Relaxed structures from a DFT study of S on O's site in ZrO2 (P21/c)

They can include metastable forms and reference structures, such as a clean host or a free molecule. Learned potentials proposed many of the starting structures, and made any amorphous part.

A periodic cell (O47SZr24, charge +5, atomic moments summing to 0.8 μB), relaxed in r2SCAN:
72
Lattice="6.0144 -5.2253 -5.2696 6.0144 5.2253 -5.2696 3.4302 0 10.5104" pbc="T T T"
O 8.585 0.929 -7.12
Zr 10.26 -0.198 -6.832
Zr 7.341 -2.783 -6.391
Zr 7.33 2.397 -6.406
O 9.087 -1.739 -6.113
O 10.8 1.365 -5.338
O 6.254 -1.265 -5.166
O 11.382 -1.208 -5.197
O 6.237 3.982 -5.229
O 8.068 -3.481 -4.405
O 8.007 1.843 -4.422
Zr 9.761 -2.385 -4.202
Zr 9.713 2.898 -4.183
Zr 6.889 0.23 -3.778
Zr 11.715 0.303 -3.689
O 8.653 -0.793 -3.497
O 5.286 1.362 -2.789
O 10.342 1.411 -2.695
O 5.649 -3.904 -2.631
O 5.755 -1.288 -2.557
O 10.938 -1.306 -2.564
O 5.878 3.888 -2.562
O 12.801 0.828 -1.976
O 2.453 0.895 -1.861
O 7.597 0.858 -1.771
Zr 4.164 -0.159 -1.578
Zr 14.585 -0.122 -1.565
Zr 9.313 -0.244 -1.535
Zr 6.358 2.355 -1.188
Zr 6.32 -2.612 -1.057
O 8.214 -1.918 -0.956
O 8.169 3.627 -0.85
O 2.975 -1.637 -0.763
O 4.9 1.307 -0.153
S 7.727 5.064 -0.186
O 10.076 1.246 -0.118
O 10.519 -1.288 0.057
O 5.348 -1.211 0.056
O 7.226 -3.618 0.687
O 12.456 1.678 0.748
O 7.259 1.872 0.788
Zr 9.016 -2.412 1.054
Zr 9.112 2.647 1.07
O 7.866 4.571 1.296
Zr 0.866 0.141 1.396
Zr 6.168 0.277 1.431
Zr 11.257 0.159 1.498
O 7.836 -0.867 1.678
O 13.004 -0.856 1.763
O 2.64 -0.708 1.992
O 9.588 -3.882 2.456
O 9.669 1.294 2.489
O 4.54 1.375 2.456
O 5.123 -1.397 2.626
O 9.977 3.872 2.646
O 10.132 -1.356 2.694
O 6.775 0.813 3.402
Zr 3.854 -0.198 3.591
Zr 8.543 -0.228 3.698
Zr 5.686 2.457 4.107
Zr 5.701 -2.881 4.156
O 7.396 3.504 4.275
O 7.397 -1.775 4.415
O 9.185 -3.958 5.115
O 4.099 1.251 5.096
O 9.194 1.27 5.079
O 4.569 -1.321 5.285
O 6.379 1.772 6.016
Zr 8.119 -2.375 6.332
Zr 8.109 2.812 6.286
Zr 5.2 0.231 6.742
O 6.859 -0.916 7.052

A periodic cell (O95SZr48), relaxed in r2SCAN:
144
Lattice="-4.2916 10.4506 -5.2504 -4.2916 -10.4506 -5.2504 -6.8758 0 10.5295" pbc="T T T"
Zr -7.682 0.165 -9.001
O -8.806 -1.424 -7.814
O -6.962 -4.449 -7.026
Zr -10.307 -0.201 -6.775
S -7.198 0.471 -6.474
Zr -8.056 -2.843 -6.367
Zr -8.264 2.611 -6.263
O -6.155 -2.001 -6.167
O -6.403 3.45 -6.075
O -4.529 -9.203 -5.365
O -4.53 6.483 -5.366
O -4.484 -4.014 -5.341
O -4.486 1.24 -5.345
O -9.779 1.322 -5.33
O -9.214 -1.276 -5.144
O -7.371 -3.441 -4.406
Zr -10.768 -2.376 -4.15
Zr -5.608 -2.418 -4.165
O -7.534 2.014 -4.178
Zr -5.639 -7.615 -4.149
Zr -5.665 2.827 -4.124
Zr -5.627 8.037 -4.149
Zr -8.508 0.25 -3.768
Zr -8.559 -4.997 -3.737
Zr -3.379 -5.016 -3.715
Zr -3.367 0.223 -3.709
Zr -3.39 5.415 -3.73
Zr -8.534 5.479 -3.69
O -6.819 -6.065 -3.459
O -6.762 -0.824 -3.514
O -6.751 4.467 -3.476
O -11.957 -0.861 -3.425
O -4.957 -9.056 -2.751
O -10.131 -3.872 -2.735
O -4.964 -3.867 -2.733
O -10.129 1.341 -2.708
O -4.971 1.34 -2.736
O -4.943 6.548 -2.738
O -4.525 -6.502 -2.502
O -9.619 -1.335 -2.523
O -4.467 -1.343 -2.518
O -9.625 3.882 -2.487
O -4.484 3.855 -2.521
O -2.643 -4.374 -1.781
O -7.828 -4.347 -1.803
O -7.816 0.797 -1.769
O -12.946 0.852 -1.755
O -2.637 0.854 -1.797
O -7.791 6.092 -1.772
Zr -6.117 -5.384 -1.519
Zr -11.193 -0.218 -1.512
Zr -6.055 -0.223 -1.528
Zr -6.039 5.02 -1.526
Zr -8.987 -2.805 -1.097
Zr -3.82 -2.819 -1.102
Zr -8.95 2.378 -1.108
Zr -3.821 2.387 -1.101
Zr -8.963 7.633 -1.078
O -7.242 -6.958 -0.81
O -12.378 -1.765 -0.798
O -7.221 -1.772 -0.84
O -2.069 -1.758 -0.829
O -2.065 3.444 -0.838
O -7.213 3.458 -0.849
O -7.236 8.728 -0.82
O -10.548 -3.954 -0.098
O -5.401 -3.929 -0.108
O -10.538 1.267 -0.086
O -5.394 1.262 -0.113
O -10.536 6.484 -0.088
O -5.374 6.498 -0.119
O -10.055 -6.489 0.127
O -10.054 -1.264 0.111
O -4.907 -1.26 0.113
O -10.052 3.944 0.138
O -4.903 3.959 0.11
O -4.98 -6.414 0.156
O -8.222 -3.477 0.836
O -3.1 -3.433 0.846
O -8.209 1.756 0.832
O -3.082 1.759 0.829
O -8.217 6.976 0.84
O -8.251 -8.685 0.859
O -13.383 -3.476 0.871
O -13.385 1.732 0.92
Zr -11.638 -2.409 1.119
Zr -6.48 -2.396 1.105
Zr -11.63 2.81 1.136
Zr -6.47 2.829 1.102
Zr -6.514 -7.631 1.151
Zr -9.397 -5.011 1.538
Zr -9.367 0.218 1.515
Zr -4.24 0.214 1.536
Zr -9.39 5.437 1.539
O -7.672 -6.092 1.841
O -12.756 -0.834 1.841
O -7.635 -0.847 1.794
O -2.493 -0.84 1.795
O -12.816 4.344 1.843
O -7.652 4.358 1.805
O -10.977 -3.914 2.54
O -5.826 -3.873 2.536
O -5.818 1.349 2.523
O -10.971 6.551 2.54
O -10.962 1.301 2.553
O -10.378 -1.423 2.717
O -5.331 -1.343 2.749
O -5.332 3.884 2.742
O -10.481 -6.591 2.77
O -10.491 3.855 2.762
O -10.482 9.09 2.765
O -8.636 -4.394 3.474
O -8.654 0.843 3.47
O -3.486 0.869 3.461
O -8.651 6.07 3.475
Zr -6.907 -0.224 3.743
Zr -6.903 5.005 3.737
Zr -12.06 -5.465 3.755
Zr -6.895 -5.463 3.761
Zr -11.823 -0.323 3.777
Zr -12.067 4.994 3.757
Zr -9.834 -8.068 4.193
Zr -9.787 -2.893 4.182
Zr -9.813 2.393 4.188
Zr -4.67 2.391 4.157
Zr -9.822 7.604 4.173
O -8.064 -1.776 4.44
O -8.081 3.47 4.443
O -8.091 -6.994 4.475
O -6.252 1.262 5.151
O -10.917 -6.523 5.408
O -10.828 -1.298 5.396
O -5.76 -1.268 5.387
O -10.939 3.944 5.382
O -10.908 9.168 5.383
O -9.05 -3.503 6.11
O -9.059 1.749 6.109
Zr -7.329 -2.403 6.379
Zr -7.325 2.825 6.376
Zr -5.109 0.213 6.802
O -8.506 -0.867 7.076
O -8.51 4.356 7.066
O -6.679 1.334 7.791
Zr -7.768 -0.228 9.002

A periodic cell (O95SZr48, charge +2), relaxed in r2SCAN:
144
Lattice="-4.2916 10.4506 -5.2504 -4.2916 -10.4506 -5.2504 -6.8758 0 10.5295" pbc="T T T"
Zr -7.731 0.149 -9.066
O -9.089 1.382 -7.956
O -8.719 -1.304 -7.723
O -6.952 -4.402 -7.038
Zr -10.352 -0.223 -6.726
Zr -8.097 -2.856 -6.342
Zr -8.276 2.623 -6.347
O -6.265 -1.872 -6.149
O -6.379 3.399 -6.132
S -7.127 0.463 -5.736
O -4.547 -9.202 -5.368
O -4.448 1.271 -5.357
O -4.534 6.49 -5.364
O -4.514 -3.98 -5.35
O -9.738 1.312 -5.303
O -9.299 -1.346 -5.096
O -7.262 1.663 -4.54
O -7.368 -3.484 -4.432
O -7.366 6.965 -4.417
Zr -5.645 -7.606 -4.157
Zr -5.63 -2.416 -4.15
Zr -10.838 -2.429 -4.123
Zr -5.507 2.888 -4.141
Zr -5.648 8.038 -4.139
Zr -8.575 -5.006 -3.73
Zr -3.391 -4.997 -3.729
Zr -8.643 0.1 -3.659
Zr -3.355 0.227 -3.704
Zr -8.549 5.458 -3.694
Zr -3.367 5.462 -3.716
O -6.827 4.285 -3.463
O -6.84 -6.086 -3.445
O -11.983 -0.884 -3.393
O -6.859 -0.945 -3.387
O -10.14 -3.877 -2.712
O -4.977 -3.858 -2.73
O -10.149 1.331 -2.694
O -4.964 1.368 -2.75
O -4.965 6.585 -2.728
O -4.547 -6.492 -2.53
O -9.66 -1.344 -2.471
O -4.488 -1.325 -2.513
O -9.636 3.87 -2.497
O -4.464 3.896 -2.515
O -7.773 0.912 -1.864
O -2.661 -4.38 -1.787
O -7.825 -4.324 -1.804
O -2.642 0.861 -1.798
O -7.781 6.09 -1.811
O -12.974 0.859 -1.745
Zr -6.134 -5.381 -1.52
Zr -11.247 -0.208 -1.471
Zr -6.064 -0.223 -1.516
Zr -6.06 4.995 -1.512
Zr -8.998 -2.818 -1.051
Zr -3.832 -2.822 -1.098
Zr -8.974 2.393 -1.086
Zr -3.822 2.389 -1.087
Zr -8.99 7.609 -1.089
O -7.237 -6.958 -0.798
O -2.089 -1.757 -0.815
O -7.27 -1.71 -0.774
O -7.245 3.492 -0.799
O -2.079 3.466 -0.815
O -7.273 8.717 -0.81
O -12.433 -1.714 -0.729
O -5.405 -3.95 -0.098
O -10.578 -3.933 -0.069
O -10.548 1.269 -0.074
O -5.385 1.261 -0.103
O -10.56 6.477 -0.091
O -5.409 6.461 -0.102
O -10.051 -6.48 0.133
O -4.932 -6.472 0.134
O -10.09 -1.261 0.146
O -4.907 -1.274 0.124
O -10.069 3.94 0.138
O -4.909 3.94 0.115
O -8.224 -3.487 0.844
O -8.198 1.726 0.816
O -3.052 1.73 0.826
O -8.247 6.938 0.82
O -8.244 -8.707 0.855
O -13.397 -3.434 0.887
O -13.413 1.739 0.948
Zr -6.531 -7.634 1.147
Zr -6.487 -2.392 1.122
Zr -11.653 2.811 1.138
Zr -6.478 2.83 1.118
Zr -11.661 -2.381 1.156
Zr -9.413 -5.007 1.55
Zr -9.363 0.219 1.523
Zr -4.243 0.212 1.54
Zr -9.413 5.414 1.546
O -7.683 -6.095 1.841
O -7.651 -0.864 1.83
O -2.471 -0.849 1.831
O -7.674 4.341 1.836
O -12.826 4.365 1.823
O -12.829 -0.764 1.968
O -5.831 -3.889 2.536
O -5.807 1.341 2.53
O -10.986 6.544 2.54
O -10.988 -3.89 2.55
O -10.972 1.306 2.556
O -10.405 -1.403 2.744
O -10.493 -6.58 2.775
O -5.331 -1.348 2.753
O -10.506 3.855 2.762
O -5.34 3.885 2.753
O -10.496 9.085 2.77
O -8.653 -4.397 3.483
O -8.65 0.852 3.47
O -3.466 0.892 3.454
O -8.653 6.094 3.476
Zr -12.085 5.009 3.734
Zr -6.916 -5.469 3.761
Zr -12.068 -5.448 3.758
Zr -11.795 -0.288 3.791
Zr -6.904 -0.227 3.755
Zr -6.909 5.016 3.75
Zr -9.851 -8.051 4.191
Zr -9.787 -2.889 4.189
Zr -9.779 2.405 4.168
Zr -4.682 2.397 4.164
Zr -9.838 7.597 4.17
O -8.104 -7.005 4.474
O -8.078 -1.765 4.453
O -8.077 3.484 4.458
O -6.255 1.267 5.157
O -10.932 -6.508 5.405
O -10.864 -1.287 5.403
O -5.766 -1.274 5.389
O -10.921 3.972 5.382
O -10.941 9.172 5.383
O -9.07 -3.487 6.113
O -9.062 1.766 6.115
Zr -7.331 -2.407 6.378
Zr -7.328 2.833 6.386
Zr -5.126 0.21 6.806
O -8.516 -0.871 7.08
O -8.516 4.374 7.073
O -6.691 1.338 7.793
Zr -7.789 -0.23 8.99

A periodic cell (O95SZr48, charge +4), relaxed in r2SCAN:
144
Lattice="-4.2916 10.4506 -5.2504 -4.2916 -10.4506 -5.2504 -6.8758 0 10.5295" pbc="T T T"
Zr -7.85 0.026 -9.025
O -9.248 1.29 -7.93
O -8.768 -1.338 -7.778
S -6.457 1.753 -7.268
O -6.95 -4.337 -7.058
Zr -10.439 -0.255 -6.765
O -6.294 3.139 -6.506
Zr -8.106 -2.818 -6.331
Zr -8.57 2.468 -6.24
O -6.387 -1.611 -6.066
O -4.534 -3.954 -5.357
O -4.513 6.514 -5.379
O -4.357 -9.168 -5.328
O -9.864 1.238 -5.287
O -4.51 1.238 -5.349
O -9.208 -1.252 -5.148
O -7.376 1.692 -4.659
O -7.346 -3.454 -4.448
Zr -5.638 -7.586 -4.151
Zr -5.694 8.002 -4.17
Zr -10.783 -2.362 -4.126
Zr -5.62 -2.378 -4.136
Zr -5.614 2.767 -4.108
Zr -8.561 -4.979 -3.739
Zr -3.366 -5.014 -3.727
Zr -8.553 0.208 -3.709
Zr -3.359 0.229 -3.707
Zr -8.571 5.46 -3.691
Zr -3.412 5.451 -3.74
O -6.818 -6.059 -3.461
O -6.835 4.298 -3.543
O -6.817 -0.866 -3.429
O -11.972 -0.824 -3.409
O -4.951 -3.861 -2.729
O -10.126 -3.843 -2.727
O -10.118 1.368 -2.702
O -4.956 1.366 -2.735
O -4.981 6.578 -2.749
O -4.545 -6.561 -2.504
O -9.638 -1.3 -2.501
O -4.483 -1.322 -2.514
O -9.675 3.901 -2.484
O -4.489 3.886 -2.528
O -7.737 0.949 -1.88
O -7.824 -4.313 -1.805
O -2.626 0.883 -1.796
O -7.791 6.094 -1.815
O -2.675 -4.487 -1.727
O -12.993 0.896 -1.682
Zr -6.132 -5.363 -1.529
Zr -11.225 -0.159 -1.496
Zr -6.054 -0.215 -1.514
Zr -6.048 5.025 -1.534
Zr -8.996 -2.773 -1.08
Zr -3.841 -2.829 -1.109
Zr -8.94 2.419 -1.118
Zr -3.81 2.418 -1.087
Zr -8.998 7.62 -1.093
O -2.086 -1.78 -0.867
O -7.206 -6.995 -0.814
O -7.264 -1.694 -0.794
O -7.217 3.508 -0.833
O -2.048 3.481 -0.817
O -7.256 8.683 -0.808
O -12.418 -1.68 -0.748
O -12.408 3.41 -0.708
O -10.586 -3.888 -0.085
O -5.419 -3.94 -0.1
O -10.548 1.331 -0.088
O -5.37 1.282 -0.11
O -10.555 6.509 -0.079
O -5.393 6.509 -0.116
O -10.064 -6.44 0.113
O -4.906 -1.27 0.11
O -10.086 -1.214 0.13
O -10.003 4.009 0.114
O -4.893 3.974 0.103
O -4.988 -6.455 0.173
O -8.235 -3.456 0.838
O -3.106 -3.479 0.82
O -3.03 1.736 0.823
O -8.193 1.762 0.799
O -8.218 7.01 0.837
O -8.303 -8.652 0.89
O -13.412 -3.403 0.887
Zr -11.662 -2.363 1.123
Zr -6.486 -2.383 1.115
Zr -11.443 2.928 1.124
Zr -6.464 2.855 1.102
Zr -6.606 -7.599 1.202
Zr -9.435 -4.949 1.529
Zr -9.335 0.243 1.517
Zr -4.265 0.226 1.518
Zr -9.338 5.49 1.54
O -13.421 1.942 1.696
O -12.699 4.488 1.747
O -2.509 -0.868 1.796
O -7.641 -0.848 1.825
O -7.638 4.387 1.813
O -7.736 -6.077 1.876
O -12.875 -0.707 1.92
O -10.996 -3.852 2.538
O -5.861 -3.884 2.547
O -10.863 1.386 2.519
O -5.824 1.365 2.514
O -10.963 6.589 2.55
O -10.529 -6.534 2.727
O -10.456 -1.36 2.746
O -5.325 -1.345 2.744
O -10.425 3.916 2.749
O -5.323 3.906 2.742
O -10.495 9.121 2.766
O -8.684 -4.394 3.504
O -8.636 0.862 3.485
O -3.531 0.864 3.464
O -8.634 6.129 3.474
Zr -12.099 -5.392 3.747
Zr -6.894 -0.207 3.749
Zr -6.89 5.044 3.736
Zr -11.998 5.123 3.666
Zr -6.937 -5.427 3.769
Zr -11.845 -0.31 3.801
Zr -9.891 -7.948 4.063
Zr -9.795 -2.86 4.199
Zr -9.782 2.408 4.175
Zr -4.699 2.418 4.154
Zr -9.804 7.641 4.17
O -8.098 3.519 4.441
O -8.079 -1.755 4.451
O -6.272 1.293 5.15
O -11.089 3.958 5.35
O -10.888 -6.497 5.393
O -10.865 -1.295 5.409
O -5.763 -1.247 5.383
O -10.987 9.165 5.357
O -9.098 -3.439 6.148
O -9.101 1.795 6.105
Zr -7.357 2.863 6.346
Zr -7.338 -2.374 6.364
Zr -5.138 0.222 6.808
O -8.499 -0.823 7.072
O -8.555 4.397 7.059
O -6.712 1.38 7.777
Zr -7.79 -0.208 8.977

A periodic cell (O95SZr48, charge -2), relaxed in r2SCAN:
144
Lattice="-4.2916 10.4506 -5.2504 -4.2916 -10.4506 -5.2504 -6.8758 0 10.5295" pbc="T T T"
Zr -7.693 0.235 -8.955
O -8.761 -1.39 -7.784
S -6.33 1.732 -7.418
O -6.91 -4.353 -7.078
Zr -10.261 -0.197 -6.758
Zr -8.106 -2.85 -6.35
Zr -8.278 2.452 -6.245
O -6.392 -1.734 -6.035
O -6.583 3.836 -5.812
O -4.555 -9.169 -5.365
O -4.533 -3.968 -5.372
O -4.526 6.478 -5.376
O -4.467 1.237 -5.342
O -9.84 1.288 -5.273
O -9.171 -1.297 -5.134
O -7.351 -3.497 -4.43
O -7.384 1.778 -4.411
O -7.335 6.934 -4.446
Zr -10.776 -2.386 -4.152
Zr -5.651 2.868 -4.155
Zr -5.613 8.051 -4.151
Zr -5.613 -7.6 -4.138
Zr -5.63 -2.387 -4.142
Zr -8.544 0.227 -3.75
Zr -8.548 -5.003 -3.719
Zr -3.395 -4.997 -3.729
Zr -3.382 0.228 -3.728
Zr -8.516 5.443 -3.703
Zr -3.389 5.433 -3.742
O -6.837 -6.09 -3.435
O -11.966 -0.883 -3.441
O -6.806 -0.863 -3.442
O -6.863 4.286 -3.294
O -5.031 -9.085 -2.749
O -10.123 -3.872 -2.725
O -4.985 -3.861 -2.733
O -10.111 1.351 -2.712
O -4.963 1.353 -2.737
O -4.964 6.542 -2.745
O -4.535 -6.514 -2.493
O -9.638 -1.332 -2.503
O -4.478 -1.328 -2.507
O -9.65 3.887 -2.461
O -4.477 3.885 -2.517
O -2.61 -4.253 -1.885
O -12.89 0.921 -1.925
O -7.807 -4.336 -1.802
O -7.778 0.886 -1.811
O -2.626 0.879 -1.813
O -7.768 6.114 -1.792
Zr -6.086 -5.416 -1.511
Zr -11.214 -0.2 -1.524
Zr -6.056 -0.202 -1.523
Zr -6.048 4.995 -1.491
Zr -8.979 -2.813 -1.091
Zr -3.817 -2.822 -1.108
Zr -8.97 2.396 -1.081
Zr -3.814 2.391 -1.104
Zr -8.943 7.618 -1.081
O -7.254 -6.949 -0.809
O -12.414 -1.703 -0.783
O -7.238 -1.731 -0.809
O -2.098 -1.715 -0.803
O -7.246 3.503 -0.754
O -2.085 3.493 -0.822
O -7.215 8.715 -0.806
O -10.549 -3.944 -0.101
O -5.384 -3.938 -0.115
O -10.506 1.255 -0.122
O -5.383 1.272 -0.111
O -10.54 6.485 -0.095
O -5.391 6.488 -0.097
O -10.062 -6.48 0.117
O -10.067 -1.281 0.12
O -4.905 -1.261 0.121
O -4.899 3.953 0.121
O -5.006 -6.45 0.182
O -10.074 3.933 0.162
O -13.253 1.515 0.535
O -8.252 -8.684 0.811
O -13.364 -3.502 0.822
O -8.206 -3.486 0.822
O -8.167 1.716 0.816
O -3.066 1.752 0.813
O -8.213 6.95 0.833
Zr -11.649 -2.389 1.12
Zr -6.454 -2.409 1.109
Zr -11.695 2.759 1.147
Zr -6.47 2.831 1.122
Zr -6.524 -7.614 1.156
Zr -9.406 -4.999 1.534
Zr -9.327 0.194 1.508
Zr -4.211 0.216 1.539
Zr -9.422 5.421 1.549
O -7.614 -0.899 1.829
O -2.498 -0.885 1.814
O -7.673 4.343 1.837
O -12.833 4.389 1.808
O -7.699 -6.093 1.853
O -12.865 -0.939 1.917
O -10.981 -3.888 2.526
O -5.807 -3.895 2.521
O -10.744 1.298 2.481
O -5.799 1.335 2.516
O -10.968 6.581 2.528
O -10.497 -6.56 2.736
O -10.444 -1.375 2.737
O -5.299 -1.362 2.748
O -5.343 3.885 2.748
O -10.497 3.883 2.783
O -10.488 9.116 2.755
O -3.47 0.875 3.447
O -8.646 -4.35 3.453
O -8.565 0.858 3.474
O -8.644 6.103 3.462
Zr -12.061 -5.453 3.745
Zr -11.994 -0.302 3.743
Zr -6.879 -0.237 3.744
Zr -6.916 5.012 3.739
Zr -6.923 -5.458 3.777
Zr -12.117 4.98 3.754
Zr -9.83 -8.088 4.132
Zr -4.661 2.383 4.144
Zr -9.816 -2.848 4.172
Zr -9.808 2.367 4.152
Zr -9.842 7.619 4.165
O -8.083 -1.752 4.448
O -8.093 3.486 4.449
O -8.123 -6.946 4.473
O -6.247 1.263 5.143
O -10.903 -6.513 5.388
O -10.898 -1.3 5.404
O -5.763 -1.287 5.377
O -10.933 3.925 5.387
O -10.928 9.169 5.371
O -9.073 -3.487 6.065
O -9.043 1.732 6.092
Zr -7.347 -2.402 6.372
Zr -7.334 2.835 6.361
Zr -5.108 0.22 6.762
O -8.527 -0.881 7.087
O -8.535 4.344 7.073
O -6.688 1.337 7.776
Zr -7.771 -0.222 9.01

A periodic cell (O95SZr48, charge -1, atomic moments summing to 0.7 μB), relaxed in r2SCAN:
144
Lattice="-4.2916 10.4506 -5.2504 -4.2916 -10.4506 -5.2504 -6.8758 0 10.5295" pbc="T T T"
Zr -7.69 0.229 -9.021
O -8.745 -1.334 -7.767
S -6.382 1.661 -7.376
O -6.906 -4.327 -7.077
Zr -10.314 -0.204 -6.762
Zr -8.098 -2.82 -6.351
Zr -8.291 2.517 -6.237
O -6.393 -1.67 -6.033
O -6.589 3.84 -5.812
O -4.548 -9.173 -5.367
O -4.533 -3.961 -5.37
O -4.527 6.487 -5.372
O -4.457 1.23 -5.346
O -9.791 1.29 -5.302
O -9.184 -1.26 -5.135
O -7.345 -3.476 -4.441
O -7.376 1.749 -4.437
O -7.331 6.94 -4.446
Zr -5.625 -7.599 -4.132
Zr -10.78 -2.384 -4.147
Zr -5.626 -2.373 -4.14
Zr -5.652 2.869 -4.148
Zr -5.616 8.058 -4.149
Zr -8.547 -4.985 -3.728
Zr -3.397 -4.993 -3.728
Zr -8.548 0.231 -3.723
Zr -3.38 0.235 -3.725
Zr -3.388 5.442 -3.739
Zr -8.517 5.457 -3.695
O -6.835 -6.08 -3.44
O -11.966 -0.878 -3.443
O -6.816 -0.867 -3.422
O -6.867 4.283 -3.291
O -4.971 -9.1 -2.73
O -10.125 -3.865 -2.729
O -4.984 -3.851 -2.735
O -10.11 1.356 -2.718
O -4.964 1.361 -2.736
O -4.957 6.571 -2.741
O -4.545 -6.504 -2.489
O -9.642 -1.324 -2.499
O -4.481 -1.32 -2.508
O -9.653 3.893 -2.456
O -4.479 3.899 -2.513
O -2.61 -4.247 -1.885
O -12.891 0.935 -1.929
O -7.807 -4.32 -1.812
O -7.78 0.898 -1.806
O -2.625 0.888 -1.814
O -7.763 6.127 -1.795
Zr -6.1 -5.394 -1.511
Zr -11.22 -0.194 -1.52
Zr -6.057 -0.198 -1.517
Zr -6.046 5.006 -1.488
Zr -8.982 -2.803 -1.088
Zr -3.816 -2.814 -1.108
Zr -8.971 2.41 -1.074
Zr -3.815 2.402 -1.105
Zr -8.959 7.616 -1.08
O -7.251 -6.945 -0.813
O -12.418 -1.697 -0.785
O -7.243 -1.721 -0.801
O -2.098 -1.709 -0.798
O -2.086 3.498 -0.811
O -7.227 8.719 -0.807
O -7.251 3.522 -0.747
O -10.547 -3.942 -0.104
O -5.382 -3.927 -0.114
O -10.507 1.263 -0.124
O -5.38 1.281 -0.109
O -10.539 6.482 -0.093
O -5.382 6.512 -0.103
O -10.058 -6.479 0.117
O -10.069 -1.274 0.119
O -4.906 -1.254 0.12
O -4.899 3.966 0.121
O -5.013 -6.435 0.192
O -10.089 3.929 0.174
O -13.253 1.5 0.535
O -8.239 -8.695 0.797
O -13.362 -3.501 0.815
O -8.204 -3.487 0.82
O -8.167 1.725 0.818
O -3.06 1.751 0.816
O -8.213 6.952 0.833
Zr -11.646 -2.393 1.111
Zr -6.459 -2.404 1.111
Zr -6.471 2.843 1.122
Zr -6.533 -7.613 1.158
Zr -11.7 2.756 1.158
Zr -9.407 -4.996 1.532
Zr -9.321 0.201 1.499
Zr -4.228 0.222 1.531
Zr -9.421 5.422 1.552
O -7.611 -0.89 1.829
O -2.502 -0.878 1.819
O -7.676 4.345 1.842
O -12.852 4.356 1.836
O -7.703 -6.104 1.855
O -12.852 -0.939 1.913
O -10.979 -3.886 2.525
O -5.81 -3.89 2.524
O -10.756 1.29 2.482
O -5.799 1.344 2.517
O -10.971 6.576 2.528
O -10.501 -6.555 2.74
O -10.422 -1.381 2.734
O -5.298 -1.355 2.749
O -5.339 3.897 2.744
O -10.513 3.874 2.79
O -10.489 9.116 2.754
O -8.642 -4.355 3.447
O -3.476 0.883 3.442
O -8.57 0.86 3.474
O -8.645 6.104 3.461
Zr -12.066 -5.444 3.749
Zr -11.931 -0.318 3.744
Zr -6.883 -0.232 3.745
Zr -6.914 5.016 3.738
Zr -6.924 -5.462 3.78
Zr -12.116 4.992 3.762
Zr -9.833 -8.075 4.125
Zr -4.671 2.397 4.143
Zr -9.802 -2.86 4.172
Zr -9.8 2.371 4.156
Zr -9.838 7.615 4.159
O -8.077 -1.755 4.449
O -8.133 -6.942 4.489
O -8.093 3.493 4.453
O -6.246 1.268 5.144
O -10.912 -6.514 5.399
O -10.882 -1.305 5.404
O -5.763 -1.284 5.377
O -10.946 3.927 5.391
O -10.926 9.171 5.37
O -9.06 -3.505 6.062
O -9.043 1.739 6.095
Zr -7.344 -2.401 6.373
Zr -7.337 2.842 6.363
Zr -5.112 0.223 6.762
O -8.531 -0.883 7.087
O -8.54 4.35 7.081
O -6.689 1.342 7.774
Zr -7.777 -0.222 8.996
